Relaxed structures: C6H23N3NiO7S

In C6H23N3NiO7S, every S atom was replaced by Se or Te. Each began in the structure of C6H23N3NiO7S, and the atoms and the lattice relaxed within its symmetry.

C6H23N3NiO7S (P-1), spin-polarized, relaxed in rVV10 (our DFT code):
{"group": "P-1", "cell": {"a": 7.195, "b": 8.357, "c": 12.118, "alpha": 97.89, "beta": 106.63, "gamma": 102.21}, "sites": [["C", "2i", 0.2354, 0.2273, 0.2126], ["C", "2i", 0.2371, 0.6549, 0.0233], ["C", "2i", 0.2647, 0.1179, 0.1102], ["C", "2i", 0.274, 0.841, 0.0212], ["C", "2i", 0.4151, 0.6094, 0.1037], ["C", "2i", 0.4303, 0.3071, 0.3149], ["H", "2i", 0.01, 0.5985, 0.648], ["H", "2i", 0.0124, 0.316, 0.4653], ["H", "2i", 0.1031, 0.6141, 0.0495], ["H", "2i", 0.1233, 0.1537, 0.2444], ["H", "2i", 0.1251, 0.8927, 0.1379], ["H", "2i", 0.1485, 0.1128, 0.0263], ["H", "2i", 0.1657, 0.8588, 0.9418], ["H", "2i", 0.1721, 0.3277, 0.1809], ["H", "2i", 0.1888, 0.8838, 0.7189], ["H", "2i", 0.201, 0.5839, 0.933], ["H", "2i", 0.2097, 0.0701, 0.7842], ["H", "2i", 0.2165, 0.1414, 0.5679], ["H", "2i", 0.2586, 0.9931, 0.4847], ["H", "2i", 0.3319, 0.7692, 0.5917], ["H", "2i", 0.3384, 0.6182, 0.2558], ["H", "2i", 0.3872, 0.4719, 0.0883], ["H", "2i", 0.4046, 0.4002, 0.3788], ["H", "2i", 0.4106, 0.1726, 0.1001], ["H", "2i", 0.4155, 0.3397, 0.72], ["H", "2i", 0.4243, 0.8905, 0.0156], ["H", "2i", 0.447, 0.3415, 0.9165], ["H", "2i", 0.4552, 0.6256, 0.7183], ["H", "2i", 0.4646, 0.1703, 0.4456], ["N", "2i", 0.261, 0.9448, 0.1273], ["N", "2i", 0.4532, 0.6803, 0.23], ["N", "2i", 0.4852, 0.818, 0.6251], ["Ni", "2i", 0.4708, 0.9344, 0.2859], ["O", "2i", 0.0608, 0.5549, 0.2732], ["O", "2i", 0.0626, 0.6982, 0.619], ["O", "2i", 0.0892, 0.2287, 0.8067], ["O", "2i", 0.0966, 0.2828, 0.6131], ["O", "2i", 0.224, 0.8529, 0.3626], ["O", "2i", 0.2855, 0.9847, 0.7767], ["O", "2i", 0.3222, 0.0911, 0.5525], ["S", "2i", 0.0232, 0.7222, 0.3027]]}

C6H23N3NiO7Se (P-1), spin-polarized, relaxed in r2SCAN+rVV10 (VASP):
{"group": "P-1", "cell": {"a": 7.284, "b": 8.307, "c": 11.983, "alpha": 96.99, "beta": 107.1, "gamma": 102.01}, "sites": [["C", "2i", 0.2343, 0.2237, 0.209], ["C", "2i", 0.236, 0.6543, 0.0234], ["C", "2i", 0.2631, 0.1151, 0.107], ["C", "2i", 0.2696, 0.8398, 0.0193], ["C", "2i", 0.4131, 0.6094, 0.1047], ["C", "2i", 0.427, 0.3032, 0.3109], ["H", "2i", 0.0055, 0.299, 0.4577], ["H", "2i", 0.0197, 0.6181, 0.658], ["H", "2i", 0.105, 0.6131, 0.0504], ["H", "2i", 0.1239, 0.8923, 0.1349], ["H", "2i", 0.1257, 0.1494, 0.2422], ["H", "2i", 0.149, 0.1113, 0.022], ["H", "2i", 0.16, 0.8576, 0.9396], ["H", "2i", 0.1703, 0.3238, 0.1762], ["H", "2i", 0.2004, 0.5839, 0.933], ["H", "2i", 0.2026, 0.8934, 0.7238], ["H", "2i", 0.2289, 0.1459, 0.5687], ["H", "2i", 0.2291, 0.0768, 0.7946], ["H", "2i", 0.2699, 0.9969, 0.4867], ["H", "2i", 0.3351, 0.7756, 0.5999], ["H", "2i", 0.3377, 0.6143, 0.2568], ["H", "2i", 0.3885, 0.4723, 0.0899], ["H", "2i", 0.4022, 0.3946, 0.3756], ["H", "2i", 0.4071, 0.1688, 0.0972], ["H", "2i", 0.4161, 0.8897, 0.0122], ["H", "2i", 0.4212, 0.3402, 0.7174], ["H", "2i", 0.4524, 0.3396, 0.9159], ["H", "2i", 0.4632, 0.6281, 0.724], ["H", "2i", 0.4719, 0.1672, 0.4439], ["N", "2i", 0.2588, 0.9423, 0.1257], ["N", "2i", 0.4491, 0.6789, 0.2311], ["N", "2i", 0.4859, 0.8222, 0.6295], ["Ni", "2i", 0.4661, 0.9313, 0.2842], ["O", "2i", 0.0631, 0.5343, 0.2702], ["O", "2i", 0.0723, 0.7152, 0.6266], ["O", "2i", 0.1042, 0.2269, 0.8224], ["O", "2i", 0.1113, 0.2874, 0.6065], ["O", "2i", 0.2364, 0.8618, 0.365], ["O", "2i", 0.3012, 0.9925, 0.7802], ["O", "2i", 0.3313, 0.0923, 0.5552], ["Se", "2i", 0.0188, 0.7183, 0.3004]]}

C6H23N3NiO7Te (P-1), spin-polarized, relaxed in r2SCAN+rVV10 (VASP):
{"group": "P-1", "cell": {"a": 7.464, "b": 8.41, "c": 11.951, "alpha": 96.4, "beta": 106.92, "gamma": 102.48}, "sites": [["C", "2i", 0.2348, 0.6532, 0.0233], ["C", "2i", 0.2381, 0.2159, 0.2074], ["C", "2i", 0.263, 0.1083, 0.1049], ["C", "2i", 0.2662, 0.8362, 0.0178], ["C", "2i", 0.4066, 0.6088, 0.1054], ["C", "2i", 0.428, 0.2953, 0.3071], ["H", "2i", 0.0087, 0.28, 0.4495], ["H", "2i", 0.0259, 0.6419, 0.6679], ["H", "2i", 0.1056, 0.6105, 0.0495], ["H", "2i", 0.1225, 0.889, 0.1319], ["H", "2i", 0.1335, 0.1428, 0.2426], ["H", "2i", 0.1514, 0.1053, 0.0205], ["H", "2i", 0.1576, 0.8526, 0.9384], ["H", "2i", 0.175, 0.3144, 0.1745], ["H", "2i", 0.2011, 0.5845, 0.9332], ["H", "2i", 0.2151, 0.9091, 0.7294], ["H", "2i", 0.2485, 0.1567, 0.5666], ["H", "2i", 0.2487, 0.0866, 0.8057], ["H", "2i", 0.2836, 0.0033, 0.4881], ["H", "2i", 0.3278, 0.6066, 0.2558], ["H", "2i", 0.3359, 0.7835, 0.6103], ["H", "2i", 0.3828, 0.4734, 0.0896], ["H", "2i", 0.4035, 0.1602, 0.0937], ["H", "2i", 0.4051, 0.3839, 0.373], ["H", "2i", 0.4083, 0.8868, 0.0091], ["H", "2i", 0.4371, 0.3446, 0.7155], ["H", "2i", 0.4608, 0.3385, 0.9142], ["H", "2i", 0.4679, 0.6346, 0.7298], ["H", "2i", 0.4836, 0.1642, 0.4423], ["N", "2i", 0.2563, 0.937, 0.1242], ["N", "2i", 0.4375, 0.6741, 0.2316], ["N", "2i", 0.4832, 0.8278, 0.6344], ["Ni", "2i", 0.4592, 0.9252, 0.2835], ["O", "2i", 0.058, 0.5128, 0.2667], ["O", "2i", 0.0766, 0.736, 0.6331], ["O", "2i", 0.1209, 0.2262, 0.8362], ["O", "2i", 0.1351, 0.2963, 0.599], ["O", "2i", 0.2417, 0.8669, 0.3684], ["O", "2i", 0.3161, 0.0043, 0.7854], ["O", "2i", 0.3453, 0.0978, 0.5561], ["Te", "2i", 0.0074, 0.7115, 0.2995]]}

C6H23N3NiO7Se (P-1), held on the lattice of C6H23N3NiO7S, spin-polarized, relaxed in rVV10 (our DFT code):
{"group": "P-1", "cell": {"a": 7.196, "b": 8.357, "c": 12.116, "alpha": 97.89, "beta": 106.64, "gamma": 102.21}, "sites": [["C", "2i", 0.2286, 0.658, 0.0176], ["C", "2i", 0.2344, 0.2289, 0.2112], ["C", "2i", 0.266, 0.1218, 0.1089], ["C", "2i", 0.2717, 0.8446, 0.0178], ["C", "2i", 0.4017, 0.6071, 0.0979], ["C", "2i", 0.4279, 0.3091, 0.3145], ["H", "2i", 0.012, 0.6153, 0.6512], ["H", "2i", 0.0199, 0.307, 0.4656], ["H", "2i", 0.0919, 0.6191, 0.0415], ["H", "2i", 0.1182, 0.8967, 0.1315], ["H", "2i", 0.122, 0.1534, 0.242], ["H", "2i", 0.1536, 0.12, 0.0243], ["H", "2i", 0.1671, 0.8659, 0.9383], ["H", "2i", 0.1701, 0.3287, 0.1799], ["H", "2i", 0.1923, 0.8917, 0.7199], ["H", "2i", 0.1935, 0.5891, 0.9269], ["H", "2i", 0.2254, 0.0748, 0.7955], ["H", "2i", 0.2355, 0.1513, 0.5709], ["H", "2i", 0.2682, 0.9966, 0.4882], ["H", "2i", 0.328, 0.6141, 0.2504], ["H", "2i", 0.3313, 0.7695, 0.5977], ["H", "2i", 0.368, 0.4691, 0.0814], ["H", "2i", 0.3997, 0.3991, 0.3793], ["H", "2i", 0.4145, 0.1756, 0.1016], ["H", "2i", 0.4237, 0.892, 0.0143], ["H", "2i", 0.4271, 0.3416, 0.7259], ["H", "2i", 0.4582, 0.6197, 0.7173], ["H", "2i", 0.4596, 0.3476, 0.9223], ["H", "2i", 0.471, 0.1727, 0.4456], ["N", "2i", 0.2567, 0.9473, 0.1237], ["N", "2i", 0.4413, 0.6785, 0.2244], ["N", "2i", 0.4851, 0.8164, 0.6273], ["Ni", "2i", 0.4626, 0.934, 0.2825], ["O", "2i", 0.0593, 0.5277, 0.2662], ["O", "2i", 0.0626, 0.7115, 0.6182], ["O", "2i", 0.1147, 0.2344, 0.8281], ["O", "2i", 0.132, 0.3011, 0.6136], ["O", "2i", 0.2285, 0.8624, 0.3636], ["O", "2i", 0.2948, 0.987, 0.7804], ["O", "2i", 0.3364, 0.0937, 0.5563], ["Se", "2i", 0.0084, 0.712, 0.2958]]}

C6H23N3NiO7Se (P-1), held on the lattice of C6H23N3NiO7S, spin-polarized, relaxed in r2SCAN+rVV10 (VASP):
{"group": "P-1", "cell": {"a": 7.096, "b": 8.224, "c": 11.887, "alpha": 75.43, "beta": 73.74, "gamma": 78.58}, "sites": [["C", "2i", 0.0253, 0.7656, 0.2117], ["C", "2i", 0.1169, 0.6867, 0.3172], ["C", "2i", 0.1591, 0.8732, 0.1097], ["C", "2i", 0.2058, 0.3398, 0.0168], ["C", "2i", 0.2516, 0.1516, 0.018], ["C", "2i", 0.302, 0.3937, 0.0979], ["H", "2i", 0.0095, 0.3353, 0.8207], ["H", "2i", 0.0133, 0.9021, 0.8691], ["H", "2i", 0.0255, 0.5951, 0.3823], ["H", "2i", 0.03, 0.8269, 0.4483], ["H", "2i", 0.0446, 0.3758, 0.0412], ["H", "2i", 0.0834, 0.3847, 0.2528], ["H", "2i", 0.1171, 0.1578, 0.7582], ["H", "2i", 0.1324, 0.8726, 0.023], ["H", "2i", 0.2166, 0.0001, 0.5162], ["H", "2i", 0.226, 0.1266, 0.9374], ["H", "2i", 0.2575, 0.4097, 0.9251], ["H", "2i", 0.263, 0.6163, 0.2861], ["H", "2i", 0.2703, 0.7707, 0.4071], ["H", "2i", 0.2833, 0.5328, 0.082], ["H", "2i", 0.307, 0.3395, 0.2756], ["H", "2i", 0.3152, 0.8209, 0.1052], ["H", "2i", 0.3429, 0.1494, 0.4319], ["H", "2i", 0.3508, 0.3883, 0.6537], ["H", "2i", 0.4077, 0.1065, 0.0165], ["H", "2i", 0.4299, 0.9267, 0.7955], ["H", "2i", 0.4434, 0.3103, 0.5355], ["H", "2i", 0.4613, 0.3505, 0.0766], ["H", "2i", 0.4717, 0.1124, 0.7186], ["N", "2i", 0.1331, 0.049, 0.1247], ["N", "2i", 0.1459, 0.8155, 0.3757], ["N", "2i", 0.2213, 0.3202, 0.2253], ["Ni", "2i", 0.1838, 0.0648, 0.2843], ["O", "2i", 0.1271, 0.8688, 0.6386], ["O", "2i", 0.1994, 0.5338, 0.7297], ["O", "2i", 0.2248, 0.0944, 0.4452], ["O", "2i", 0.2857, 0.7654, 0.8295], ["O", "2i", 0.4353, 0.2921, 0.6214], ["O", "2i", 0.4823, 0.9861, 0.223], ["O", "2i", 0.4958, 0.2924, 0.3877], ["Se", "2i", 0.2796, 0.7172, 0.7039]]}
